Trigonal V2Mo4InO17 from first principles

The starting structure is that of Mo6TlO17 (P-3m1), with the Mo on one of its sites replaced by V, and Tl replaced by In.

Method
VASP relaxed the atoms and the lattice in PBE+U, with PBE PAW potentials (O, V_pv, Mo_pv, In_d), a 520 eV cutoff, Gaussian smearing of 0.05 eV, U = 3.25 eV on V d, U = 4.38 eV on Mo d and 5×5×2 k-points along the computed cell's own vectors. r2SCAN was run once at that geometry, with no U, from the same starting spins. The spins are collinear and spin–orbit coupling is left out, so no moment has an orbital part. An atom's moment is the part within a sphere round it, so the atoms' moments needn't add up to the cell's. In a test, such moments on V to Ni lay typically 0.2 to 0.4 μB from measured ordered moments. In a test, a search of spin orders like the one below ended with antiparallel spins for three in four known antiferromagnets, and with parallel ones for seven in eight ferromagnets.

Computing times, on virtual CPUs of a shared Intel Xeon server
Method | k-points | Work | Runs | Total CPU time
PBE+U (VASP) | 5×5×2 | 1 cell of 24 atoms, relaxed | 5 | 3.5 h
r2SCAN (VASP) | 5×5×2 | 1 cell of 24 atoms, fixed geometry | 1 | 92 min
A total includes any relaxation, mostly from another method's geometry, and further runs for band edges, spin states, other properties or references, whose cells and meshes can differ.

A machine-learned potential finds that the relaxed structure, once disturbed, distorts and gains about 9 meV per atom or more. In a metal, r2SCAN tends to overstate moments. The PBE+U formation energy is against the pure elements, each relaxed by the same method but with no U on V or Mo. It includes the fitted corrections of Wang et al. (2021) that the Materials Project uses: −0.687 eV for each O, −1.700 eV for each V and −3.202 eV for each Mo. In a test on known compounds, such values lay typically 0.05 eV per atom from measured enthalpies, and over 0.18 in one case of ten. It doesn't show whether the crystal is stable against other compounds.

Structure
The crystal is trigonal, P-3m1 (No. 164), with a = 5.520 Å, c = 14.246 Å. These and the sites are of the conventional cell, and the computed one has 24 atoms.

Element | Site | Position | Spin moment in PBE+U (μB) | Spin moment in r2SCAN (μB)
O | 3f | 0, 1/2, 1/2 | −0.16 | −0.14
O | 2d | 2/3, 1/3, 0.0256 | 0.00 | 0.00
O | 6i | 0.1654, 0.3307, 0.3493 | −0.02 | −0.01
O | 6i | 0.3143, 0.1572, 0.1870 | 0.00 | 0.00
V | 2d | 1/3, 2/3, 0.4385 | 0.74 | 0.68
Mo | 2c | 0, 0, 0.2936 | 0.05 | 0.04
Mo | 2d | 2/3, 1/3, 0.1470 | 0.00 | 0.00
In | 1a | 0, 0, 0 | 0.00 | 0.00

Results
Net spin moment of the 24-atom cell: PBE+U gives 1.00 μB, r2SCAN gives 1.00 μB
Formation energy: PBE+U gives −2.037 eV/atom
Volume: PBE+U gives 15.66 Å³ per atom

In PBE+U the state given has parallel spins, and no gap or one of under 0.1 eV. Its spins started with sizes of 3 μB on V and 1 μB on Mo. The crystal was first relaxed from a start with parallel spins, and one other pattern of signs was then tried at that geometry. The first state is the one given. The other had no atom with a moment of 0.1 μB or more, with a net moment of 0.00 μB for this cell, and lay 126 meV per atom of V above it. An order that wasn't tried may lie lower. The relaxation kept the symmetry of the atoms and their starting spins. Any distortions of under 0.02 Å were then averaged out.